Relaxed structures: YbPb3

Films of YbPb3 with (111) faces were cut to different thicknesses. Each has the bulk's composition, and bare surfaces. The in-plane lattice was held at the bulk's, and all atoms relaxed.

YbPb3 (Pm-3m), relaxed in r2SCAN:
{"group": "Pm-3m", "cell": {"a": 4.868}, "sites": [["Pb", "3c", 0, 0.5, 0.5], ["Yb", "1a", 0, 0, 0]]}

YbPb3 (Pm-3m), relaxed in PBEsol:
{"group": "Pm-3m", "cell": {"a": 4.813}, "sites": [["Pb", "3c", 0, 0.5, 0.5], ["Yb", "1a", 0, 0, 0]]}

The (111) surface of YbPb3 (Pm-3m), 5.6 Å film, relaxed in r2SCAN (doubtful):
8
Lattice="6.8841 0 0 -3.4421 5.9618 0 0 0 15.779" pbc="T T F"
Pb 0 1.966 6.522
Yb 3.442 1.987 6.475
Pb -1.74 4.979 6.522
Pb 1.74 4.979 6.522
Pb 1.702 0.983 9.257
Pb 5.182 0.983 9.257
Yb 0 3.975 9.304
Pb 3.442 3.996 9.257

The (111) surface of YbPb3 (Pm-3m), 5.6 Å film, relaxed in PBEsol:
8
Lattice="6.8071 0 0 -3.4036 5.8952 0 0 0 15.779" pbc="T T F"
Yb 3.404 1.965 6.438
Pb 0 1.955 6.539
Pb -1.711 4.918 6.539
Pb 1.711 4.918 6.539
Pb 1.693 0.977 9.24
Pb 5.114 0.977 9.24
Pb 3.404 3.94 9.24
Yb 0 3.93 9.341

The (111) surface of YbPb3 (Pm-3m), 8.3 Å film, relaxed in r2SCAN (doubtful):
12
Lattice="6.8841 0 0 -3.4421 5.9618 0 0 0 18.558" pbc="T T F"
Pb 0 1.953 6.422
Pb -1.751 4.985 6.422
Pb 1.751 4.985 6.422
Yb 3.442 1.987 6.644
Pb 1.721 0.994 9.279
Pb 5.163 0.994 9.279
Yb 0 3.975 9.279
Pb 3.442 3.975 9.279
Yb 0 0 11.914
Pb 3.442 0.034 12.136
Pb 1.751 2.964 12.136
Pb 5.133 2.964 12.136

The (111) surface of YbPb3 (Pm-3m), 8.3 Å film, relaxed in PBEsol:
12
Lattice="6.8071 0 0 -3.4036 5.8952 0 0 0 18.558" pbc="T T F"
Pb 0 1.937 6.456
Pb -1.726 4.927 6.456
Pb 1.726 4.927 6.456
Yb 3.404 1.965 6.653
Pb 1.702 0.983 9.279
Pb 5.105 0.983 9.279
Yb 0 3.93 9.279
Pb 3.404 3.93 9.279
Yb 0 0 11.905
Pb 3.404 0.028 12.102
Pb 1.726 2.933 12.102
Pb 5.081 2.933 12.102

The (111) surface of YbPb3 (Pm-3m), 11.1 Å film, relaxed in r2SCAN:
16
Lattice="6.8841 0 0 -3.4421 5.9618 0 0 0 21.337" pbc="T T F"
Pb 0 2.017 6.422
Pb -1.696 4.954 6.422
Pb 1.696 4.954 6.422
Yb 3.442 1.987 6.681
Pb 1.66 0.959 9.213
Pb 5.224 0.959 9.213
Pb 3.442 4.045 9.213
Yb 0 3.975 9.362
Yb 0 0 11.975
Pb -1.66 3.016 12.124
Pb 1.66 3.016 12.124
Pb 0 5.892 12.124
Yb 3.442 1.987 14.656
Pb 0 1.958 14.915
Pb -1.746 4.983 14.915
Pb 1.746 4.983 14.915

The (111) surface of YbPb3 (Pm-3m), 11.1 Å film, relaxed in PBEsol:
16
Lattice="6.8071 0 0 -3.4036 5.8952 0 0 0 21.337" pbc="T T F"
Pb 0 1.978 6.467
Pb -1.69 4.906 6.467
Pb 1.69 4.906 6.467
Yb 3.404 1.965 6.698
Pb 1.661 0.959 9.242
Pb 5.147 0.959 9.242
Pb 3.404 3.978 9.242
Yb 0 3.93 9.374
Yb 0 0 11.963
Pb -1.661 2.971 12.095
Pb 1.661 2.971 12.095
Pb 0 5.848 12.095
Yb 3.404 1.965 14.639
Pb 0 1.952 14.87
Pb -1.713 4.919 14.87
Pb 1.713 4.919 14.87
